Computed properties of Li2MnCl4 (Cmmm)

This crystal was built from Li2CoCl4 (Cmmm) by replacing Co by Mn.

How was it computed?
The DFT code relaxed the cell in PBEsol, with the DFT code's soft PAW datasets, plane waves to 420 eV, Gaussian smearing of 0.1 eV. That geometry also served for r2SCAN+rVV10. A copy was also relaxed with the machine-learned potential PET-OMat-S.

Computing times, on virtual CPUs of a shared Intel Xeon (Granite Rapids) server
Method | k-points | One run
PBEsol | 7×7×11 | 2.3 min on 2 CPUs
r2SCAN+rVV10 | 7×7×11 | 2.8 min on 2 CPUs
PET-OMat-S | n/a | under 1 s on 1 CPU
One run is the wall time to compute the 7-atom cell from scratch, at fixed geometry with those k-points, plus any analysis of its bands, orbitals and charges, which differs between methods.

The formation energy's elemental references include antiferromagnetic fcc Mn. Bulk Li2MnCl4 was computed with parallel spins. At its relaxed geometry under PBEsol, the lower of two antiparallel starts ends within 15 meV per magnetic atom, so the true order is left open.

Where are the atoms?
The crystal is orthorhombic (Cmmm). Its primitive cell in extended XYZ format, in Å:
7
Lattice="3.6106 -5.1352 0 3.6106 5.1352 0 0 0 3.6102" pbc="T T T"
Li 1.805 -2.568 1.805
Li 1.805 2.568 1.805
Cl 5.493 0 1.805
Cl 3.611 -2.644 0
Cl 1.729 0 1.805
Cl 3.611 2.644 0
Mn 0 0 0

Li has 6 Cl at 2.55 to 2.57 Å; Mn has 6 Cl at 2.49 to 2.50 Å.

What is known of its stability?
At 0 K, PET-OMat-S finds no imaginary vibration in a supercell of 56 atoms.

What does the calculation predict?
Property | PBEsol | PET-OMat-S | r2SCAN+rVV10
Band gap (eV) | 1.61 | n/a | 2.87
Formation energy (eV/atom) | −1.534 | −1.679 | n/a
Spin moment per atom (μB) | 0.71 | n/a | 0.71
Volume per atom (Å³) | 19.13 | 20.29 | n/a
Bulk modulus (GPa) | n/a | 24 | n/a

In PBEsol the valence edge is mainly Mn d and Cl p; the conduction edge is mainly Mn d.